Orthorhombic LuNiTl4 from first principles

The starting structure is that of LuNiGa4 (Cmcm), with Ga replaced by Tl.

VASP relaxed the atoms and the lattice in PBE, with PBE PAW potentials (Ni_pv, Lu_3, Tl_d), a 520 eV cutoff, Gaussian smearing of 0.1 eV and 7×7×3 k-points along the computed cell's own vectors. The spins are collinear and spin–orbit coupling is left out, so no moment has an orbital part. An atom's moment is the part within a sphere round it, so the atoms' moments needn't add up to the cell's.

Computing times, on virtual CPUs of a shared server
Method | k-points | Work | Runs | Total CPU time
PBE (VASP) | 7×7×3 | 1 cell of 12 atoms, relaxed | 10 | 16 h
A total includes any relaxation, mostly from another method's geometry, and further runs for band edges, spin states, other properties or references, whose cells and meshes can differ.

The atoms moved far, or the cell changed much in shape, as it relaxed. So its bonds may not be those of the starting structure. The PBE formation energy is against the pure elements, each relaxed by the same method, and has no fitted corrections. In a test on known compounds, such values lay typically 0.05 eV per atom from measured enthalpies, and over 0.18 in one case of ten.

Property | Method and value
Net spin moment of the 12-atom cell | PBE gives 0.00 μB
Formation energy | PBE gives 0.022 eV/atom
Volume | PBE gives 25.54 Å³ per atom

In PBE the state given has no atom with a moment of 0.1 μB or more, and no gap or one of under 0.1 eV. Its spins started with sizes of 1.5 μB on Ni. The crystal was first relaxed from a start with parallel spins, and two other patterns of signs were then tried at that geometry. Both ended with much the same moments as the first. An order that wasn't tried may lie lower. The relaxation kept the symmetry of the atoms and their starting spins. Any distortions of under 0.02 Å were then averaged out.

As the formation energy is positive, the crystal is unstable against its elements in this method.

The crystal is orthorhombic, Cmcm (No. 63), with a = 3.854 Å, b = 18.615 Å, c = 8.542 Å. These and the sites are of the conventional cell, and the computed one has 12 atoms.

Element | Site | Position | Spin moment in PBE (μB)
Ni | 4c | 0, 0.7425, 1/4 | 0.00
Lu | 4c | 0, 0.1387, 1/4 | 0.00
Tl | 4b | 0, 1/2, 0 | 0.00
Tl | 4c | 0, 0.0735, 3/4 | 0.00
Tl | 8f | 0, 0.3154, 0.0513 | 0.00